Relaxed structures: Pb2Sn4Se3Te3

In Pb2Sn4Se3Te3, one Sn atom in 8 (site 2 of 2) was replaced by In, Au or Bi. All runs used one cell of 24 atoms, in which the atoms and the lattice relaxed.

Pb2Sn4Se3Te3 (P2/m), relaxed in r2SCAN (VASP):
{"group": "P2/m", "cell": {"a": 7.63, "b": 4.42, "c": 10.857, "beta": 90.16}, "sites": [["Pb", "1a", 0, 0, 0], ["Pb", "1e", 0.5, 0.5, 0], ["Se", "1h", 0.5, 0.5, 0.5], ["Se", "2m", 0.3334, 0, 0.8331], ["Sn", "2m", 0.3505, 0, 0.3418], ["Sn", "2n", 0.1837, 0.5, 0.6688], ["Te", "1c", 0, 0, 0.5], ["Te", "2n", 0.1671, 0.5, 0.1808]]}

Pb2Sn4Se3Te3 (P2/m), relaxed in PBE (CP2K):
{"group": "P2/m", "cell": {"a": 7.701, "b": 4.464, "c": 10.962, "beta": 90.19}, "sites": [["Pb", "1a", 0, 0, 0], ["Pb", "1e", 0.5, 0.5, 0], ["Se", "1h", 0.5, 0.5, 0.5], ["Se", "2m", 0.3333, 0, 0.8337], ["Sn", "2m", 0.3499, 0, 0.3411], ["Sn", "2n", 0.1831, 0.5, 0.6686], ["Te", "1c", 0, 0, 0.5], ["Te", "2n", 0.1673, 0.5, 0.1801]]}

In substituting for Sn (site 2 of 2) in Pb2Sn4Se3Te3 (P2/m), 1 in 8, relaxed in r2SCAN (VASP) (doubtful: the cells may differ in a second way, such as a distortion that only some of them made, so their differences needn't come from the stated change):
24
Lattice="-7.6084 4.3836 0.0148 7.6084 4.3836 -0.0148 0.0209 -4.3836 -11.0228" pbc="T T T"
Pb 7.577 0 -10.99
Pb -0.046 0 -10.874
Pb -3.73 2.189 -10.902
Pb 3.878 2.195 -10.917
Se -2.535 0 -9.283
Se 5.095 0 -9.331
Te 1.298 -2.213 -9.106
Te 1.298 2.213 -9.106
Sn 6.257 2.173 -7.252
In -4.919 0 -7.207
Sn 2.625 0 -7.208
Sn -1.351 2.21 -7.237
Te 0.018 0 -5.593
Se -3.772 2.203 -5.572
Se 3.836 2.181 -5.587
Te -0.025 4.384 -5.573
Sn -2.666 4.384 -3.814
Sn 4.902 4.384 -3.681
Sn -6.188 2.21 -3.518
Sn 1.421 2.173 -3.533
Te -1.269 2.21 -2.05
Te -1.269 6.557 -2.05
Se -5.094 4.384 -1.968
Se 2.561 4.384 -1.98

In substituting for Sn (site 2 of 2) in Pb2Sn4Se3Te3 (P2/m), 1 in 8, relaxed in PBEsol (GPAW):
24
Lattice="-7.5033 4.3099 0.0062 7.5033 4.3099 -0.0062 0.0086 -4.3099 -10.7448" pbc="T T T"
Pb 0.017 0 -10.677
Se 4.998 0 -8.958
Se -2.489 0 -8.939
Te 1.26 -2.178 -8.795
Te 1.26 2.178 -8.795
Sn 6.125 2.149 -7.2
Sn -1.378 2.161 -7.193
In -4.82 0 -7.059
Sn 2.634 0 -7.094
Te 0.002 0 -5.37
Se -3.746 2.144 -5.359
Se 3.757 2.166 -5.365
Te -0.012 4.31 -5.372
Sn -2.618 4.31 -3.736
Sn -6.125 2.154 -3.561
Sn 1.378 2.156 -3.567
Sn 4.871 4.31 -3.646
Te -1.255 2.176 -1.936
Te -1.255 6.444 -1.936
Se -5.024 4.31 -1.794
Se 2.51 4.31 -1.784
Pb 0.011 0 -0.038
Pb -3.756 2.162 -0.006
Pb -3.756 6.457 -0.006

In substituting for Sn (site 2 of 2) in Pb2Sn4Se3Te3 (P2/m), 1 in 8, relaxed in PBE (CP2K) (doubtful: the cells may differ in a second way, such as a distortion that only some of them made, so their differences needn't come from the stated change):
24
Lattice="-7.6944 4.4308 0.0139 7.6944 4.4308 -0.0139 0.0196 -4.4308 -11.1031" pbc="T T T"
Pb 7.664 0 -11.085
Pb -0.034 0 -10.963
Pb -3.778 2.213 -10.991
Pb 3.916 2.218 -11.005
Se -2.552 0 -9.352
Se 5.149 0 -9.386
Te 1.307 -2.237 -9.181
Te 1.307 2.237 -9.181
In -4.986 0 -7.266
Sn 2.652 0 -7.27
Sn -1.368 2.23 -7.301
Sn 6.326 2.201 -7.315
Te 0.014 0 -5.632
Se -3.825 2.234 -5.605
Se 3.869 2.197 -5.619
Te -0.024 4.431 -5.61
Sn -2.686 4.431 -3.842
Sn 4.976 4.431 -3.704
Sn 1.434 2.198 -3.564
Sn -6.261 2.233 -3.55
Te -1.286 2.232 -2.056
Te -1.286 6.63 -2.056
Se -5.148 4.431 -1.95
Se 2.587 4.431 -1.973

Au substituting for Sn (site 2 of 2) in Pb2Sn4Se3Te3 (P2/m), 1 in 8, relaxed in r2SCAN (VASP) (doubtful: the cells may differ in a second way, such as a distortion that only some of them made, so their differences needn't come from the stated change):
24
Lattice="-7.6621 4.482 0.0013 7.5396 4.2705 -0.076 0.1147 -4.2846 -10.903" pbc="T T T"
Pb 0.136 -4.247 -10.886
Pb 0.087 0.093 -10.901
Se -2.282 0.08 -9.144
Se 5.096 -0.075 -8.996
Te 1.346 -2.075 -8.945
Te 1.477 2.457 -8.679
Sn -1.357 -1.989 -7.422
Sn -1.52 2.275 -7.396
Sn 2.671 0.104 -7.221
Au -5.126 0.238 -7.156
Se -3.915 1.892 -5.667
Te 0.065 0.004 -5.409
Se 3.867 2.072 -5.357
Te -0.144 4.388 -5.399
Sn 4.844 4.32 -3.875
Sn -2.681 4.533 -3.791
Sn -6.299 2.343 -3.708
Sn 1.284 2.313 -3.702
Te -1.352 6.555 -2.024
Se 2.601 4.315 -1.874
Te -1.239 2.177 -1.838
Se -5.2 4.397 -1.671
Pb 3.705 2.195 -0.122
Pb -3.917 2.342 -0.038

Au substituting for Sn (site 2 of 2) in Pb2Sn4Se3Te3 (P2/m), 1 in 8, relaxed in PBEsol (GPAW):
24
Lattice="-7.4487 4.3108 0.0437 7.4195 4.2605 -0.068 0.0929 -4.2559 -10.6947" pbc="T T T"
Pb -3.657 -2.073 -10.656
Pb -3.665 2.161 -10.665
Pb 0.13 0.051 -10.535
Se 5.002 0.004 -8.962
Se -2.321 0.035 -8.931
Te 1.357 -2.206 -8.709
Te 1.428 2.374 -8.604
Sn -1.376 2.13 -7.155
Sn 6.058 2.174 -7.216
Sn 2.637 0.026 -7.077
Au 2.428 4.346 -6.907
Se -3.756 1.973 -5.452
Se 3.732 2.197 -5.411
Te -0.047 4.299 -5.356
Te 0.045 0.011 -5.347
Sn -2.633 4.331 -3.758
Sn 4.837 4.281 -3.673
Sn 1.357 2.187 -3.566
Sn -6.07 2.145 -3.508
Te -1.257 6.374 -1.956
Te -1.216 2.218 -1.895
Se -5.003 4.302 -1.78
Se 2.527 4.284 -1.831
Pb -0.014 0.017 -0.023

Au substituting for Sn (site 2 of 2) in Pb2Sn4Se3Te3 (P2/m), 1 in 8, relaxed in PBE (CP2K) (doubtful: the cells may differ in a second way, such as a distortion that only some of them made, so their differences needn't come from the stated change):
24
Lattice="-7.7258 4.5168 -0.0016 7.6269 4.3459 -0.0686 0.0959 -4.3446 -10.9612" pbc="T T T"
Pb 0.065 0.074 -10.905
Se -2.359 0.061 -9.164
Se 5.159 -0.059 -9.091
Te 1.37 -2.162 -8.973
Te 1.472 2.499 -8.749
Sn -1.393 -2.036 -7.439
Sn -1.516 2.314 -7.43
Sn 2.675 0.103 -7.278
Au -5.193 0.248 -7.165
Se -3.947 1.94 -5.654
Te -0.088 4.437 -5.461
Te 0.062 0 -5.439
Se 3.894 2.129 -5.422
Sn 4.915 4.38 -3.837
Sn -2.692 4.569 -3.838
Sn 1.306 2.33 -3.728
Sn -6.349 2.36 -3.713
Te -1.34 6.608 -2.005
Te -1.255 2.227 -1.865
Se 2.612 4.375 -1.849
Se -5.209 4.439 -1.739
Pb 3.751 2.239 -0.113
Pb 0.008 0.044 -0.017
Pb -3.951 2.354 -0.046

Bi substituting for Sn (site 2 of 2) in Pb2Sn4Se3Te3 (P2/m), 1 in 8, relaxed in r2SCAN (VASP) (doubtful: the cells may differ in a second way, such as a distortion that only some of them made, so their differences needn't come from the stated change):
24
Lattice="-7.6832 4.4636 0.0316 7.6832 4.4636 -0.0316 0.0449 -4.4636 -10.8047" pbc="T T T"
Pb -0.034 0 -10.795
Pb 7.642 0 -10.771
Se 5.242 0 -9.065
Se -2.464 0 -8.972
Te 1.379 -2.224 -8.877
Te 1.379 2.224 -8.877
Sn -1.44 2.214 -7.251
Sn 6.243 2.25 -7.283
Sn 2.637 0 -7.067
Bi 2.64 4.464 -7.057
Se 3.919 2.271 -5.455
Te 0.079 0 -5.41
Se -3.765 2.192 -5.424
Te 0.081 4.464 -5.407
Sn 4.912 4.464 -3.659
Sn -6.309 2.249 -3.565
Sn 1.374 2.215 -3.596
Sn -2.762 4.464 -3.565
Te -1.229 2.244 -1.963
Te -1.229 6.683 -1.963
Se -4.998 4.464 -1.837
Se 2.657 4.464 -1.82
Pb 3.818 2.262 -0.037
Pb 3.818 6.665 -0.037

Bi substituting for Sn (site 2 of 2) in Pb2Sn4Se3Te3 (P2/m), 1 in 8, relaxed in PBEsol (GPAW):
24
Lattice="-7.5235 4.3942 0.0298 7.5235 4.3942 -0.0298 0.0421 -4.3942 -10.6508" pbc="T T T"
Pb 3.811 -2.183 -10.665
Pb 7.537 0 -10.658
Se 5.065 0 -8.907
Se -2.471 0 -8.849
Te 1.296 -2.183 -8.732
Te 1.296 2.183 -8.732
Sn 6.162 2.203 -7.152
Sn -1.361 2.191 -7.122
Bi -4.89 0 -6.974
Sn 2.669 0 -7.001
Te 0.029 0 -5.324
Se -3.732 2.194 -5.318
Se 3.791 2.2 -5.348
Te 0.02 4.394 -5.321
Sn 4.888 4.394 -3.661
Sn -2.673 4.394 -3.557
Sn -6.117 2.204 -3.498
Sn 1.406 2.19 -3.527
Te -1.245 2.194 -1.938
Te -1.245 6.594 -1.938
Se -4.982 4.394 -1.784
Se 2.531 4.394 -1.785
Pb -0.005 4.394 -0.064
Pb 3.769 6.577 -0.014

Bi substituting for Sn (site 2 of 2) in Pb2Sn4Se3Te3 (P2/m), 1 in 8, relaxed in PBE (CP2K) (doubtful: the cells may differ in a second way, such as a distortion that only some of them made, so their differences needn't come from the stated change):
24
Lattice="-7.7347 4.5045 0.0433 7.7347 4.5045 -0.0433 0.0611 -4.5045 -10.9404" pbc="T T T"
Pb 3.931 -2.226 -10.934
Pb 7.706 0 -10.905
Pb 3.931 2.226 -10.934
Se 5.257 0 -9.211
Se -2.496 0 -9.127
Te 1.389 -2.247 -9.011
Te 1.389 2.247 -9.011
Sn -1.399 2.232 -7.292
Sn 6.336 2.273 -7.335
Sn 2.673 0 -7.162
Bi 2.681 4.505 -7.173
Te 0.066 0 -5.496
Se -3.798 2.218 -5.505
Se 3.937 2.287 -5.548
Te 0.079 4.505 -5.509
Sn 4.97 4.505 -3.713
Sn 1.421 2.244 -3.603
Sn -6.314 2.261 -3.56
Sn -2.761 4.505 -3.594
Te -1.245 2.26 -1.995
Te -1.245 6.749 -1.995
Se -5.067 4.505 -1.871
Se 2.641 4.505 -1.874
Pb -0.082 4.505 0
